Relaxed structures: PbGePBr

Sheets with different numbers of (010) layers were taken from layered PbGePBr, stacked as in the bulk. Indices refer to the conventional cell of the ordered crystal (Pmn21). Each sheet stands free in vacuum, and its atoms and in-plane lattice relaxed.

A sheet of PbGePBr (Pmn21), 1 layer, relaxed in rev-vdW-DF2 (Quantum ESPRESSO):
8
Lattice="4.5483 0 0 0 3.8691 0 0 0 22.0972" pbc="T T F"
Br 4.426 1.935 6.401
Pb 1.696 0 7.737
Ge 3.015 1.935 9.879
P 4.507 0 9.966
P 2.233 1.935 12.131
Ge 0.741 0 12.218
Pb 3.971 1.935 14.36
Br 2.152 0 15.696

A sheet of PbGePBr (Pmn21), 2 layers, relaxed in rev-vdW-DF2 (Quantum ESPRESSO):
16
Lattice="4.5814 0 0 0 3.87 0 0 0 33.5344" pbc="T T F"
Br 4.457 1.935 6.368
Pb 1.694 0 7.698
Ge 3.041 1.935 9.831
P 4.535 0 9.924
P 2.257 1.935 12.086
Ge 0.762 0 12.169
Pb 4.034 1.935 14.315
Br 2.128 0 15.573
Br 4.418 1.935 17.962
Pb 1.743 0 19.219
P 4.548 0 21.448
Ge 3.053 1.935 21.365
P 2.244 1.935 23.61
Ge 0.75 0 23.703
Pb 3.985 1.935 25.836
Br 2.166 0 27.166
